Relaxed structures: CsHSe

In CsHSe, every Cs atom was replaced by Li, Na or Tl. Each began in the structure of CsHSe, and the atoms and the lattice relaxed within its symmetry.

CsHSe (Pm), relaxed in r2SCAN+rVV10 (VASP):
{"group": "Pm", "cell": {"a": 4.031, "b": 4.618, "c": 4.581, "beta": 90.45}, "sites": [["Cs", "1a", 0.8661, 0, 0.0371], ["H", "1b", 0.7139, 0.5, 0.4939], ["Se", "1b", 0.3543, 0.5, 0.5507]]}

LiHSe (Amm2), unstable to distortion according to a learned potential, relaxed in rev-vdW-DF2 (Quantum ESPRESSO) (doubtful):
{"group": "Amm2", "cell": {"a": 3.841, "b": 3.864, "c": 7.249}, "sites": [["H", "2b", 0.5, 0, 0.6121], ["Li", "2a", 0, 0, 0.899], ["Se", "2b", 0.5, 0, 0.4072]]}

TlHSe (Pm), held on the lattice of CsHSe, relaxed in rev-vdW-DF2 (Quantum ESPRESSO):
{"group": "Pm", "cell": {"a": 4.026, "b": 4.635, "c": 4.57, "beta": 91.22}, "sites": [["H", "1b", 0.6271, 0.5, 0.4573], ["Se", "1b", 0.2748, 0.5, 0.5474], ["Tl", "1a", 0.0324, 0, 0.0769]]}

TlHSe (Pm), held on the lattice of CsHSe, relaxed in r2SCAN+rVV10 (VASP):
{"group": "Pm", "cell": {"a": 4.031, "b": 4.619, "c": 4.58, "beta": 90.49}, "sites": [["H", "1b", 0.6295, 0.5, 0.4444], ["Se", "1b", 0.2814, 0.5, 0.542], ["Tl", "1a", 0.0234, 0, 0.0953]]}
